Relaxed structures: MgHgZnS3

In MgHgZnS3, every Zn atom was replaced by Be or Cd. Each began in the structure of MgHgZnS3, and the atoms and the lattice relaxed within its symmetry.

MgHgZnS3 (P3m1), relaxed in PBEsol (VASP):
{"group": "P3m1", "cell": {"a": 3.982, "c": 9.755}, "sites": [["Hg", "1c", "2/3", "1/3", 0.6656], ["Mg", "1b", "1/3", "2/3", 0.3267], ["S", "1a", 0, 0, 0.7691], ["S", "1b", "1/3", "2/3", 0.0753], ["S", "1c", "2/3", "1/3", 0.4072], ["Zn", "1a", 0, 0, 0.0061]]}

MgHgBeS3 (P3m1), relaxed in PBEsol (VASP):
{"group": "P3m1", "cell": {"a": 3.851, "c": 9.602}, "sites": [["Be", "1a", 0, 0, 0.0016], ["Hg", "1c", "2/3", "1/3", 0.6694], ["Mg", "1b", "1/3", "2/3", 0.3169], ["S", "1a", 0, 0, 0.788], ["S", "1b", "1/3", "2/3", 0.0626], ["S", "1c", "2/3", "1/3", 0.4114]]}

MgHgBeS3 (P3m1), relaxed in LDA (GPAW):
{"group": "P3m1", "cell": {"a": 3.812, "c": 9.517}, "sites": [["Be", "1a", 0, 0, 0.002], ["Hg", "1c", "2/3", "1/3", 0.6691], ["Mg", "1b", "1/3", "2/3", 0.3168], ["S", "1a", 0, 0, 0.788], ["S", "1b", "1/3", "2/3", 0.0627], ["S", "1c", "2/3", "1/3", 0.4114]]}

MgHgCdS3 (P3m1), relaxed in LDA (GPAW):
{"group": "P3m1", "cell": {"a": 4.056, "c": 9.852}, "sites": [["Cd", "1a", 0, 0, 0.0052], ["Hg", "1c", "2/3", "1/3", 0.661], ["Mg", "1b", "1/3", "2/3", 0.3357], ["S", "1a", 0, 0, 0.7529], ["S", "1b", "1/3", "2/3", 0.0898], ["S", "1c", "2/3", "1/3", 0.4054]]}

MgHgCdS3 (P3m1), held on the lattice of MgHgZnS3, relaxed in PBEsol (VASP):
{"group": "P3m1", "cell": {"a": 3.982, "c": 9.755}, "sites": [["Cd", "1a", 0, 0, 0.0049], ["Hg", "1c", "2/3", "1/3", 0.6579], ["Mg", "1b", "1/3", "2/3", 0.3369], ["S", "1a", 0, 0, 0.753], ["S", "1b", "1/3", "2/3", 0.0933], ["S", "1c", "2/3", "1/3", 0.404]]}

MgHgCdS3 (P3m1), held on the lattice of MgHgZnS3, relaxed in LDA (GPAW):
{"group": "P3m1", "cell": {"a": 3.934, "c": 9.655}, "sites": [["Cd", "1a", 0, 0, 0.0052], ["Hg", "1c", "2/3", "1/3", 0.6578], ["Mg", "1b", "1/3", "2/3", 0.3362], ["S", "1a", 0, 0, 0.7544], ["S", "1b", "1/3", "2/3", 0.0925], ["S", "1c", "2/3", "1/3", 0.4039]]}
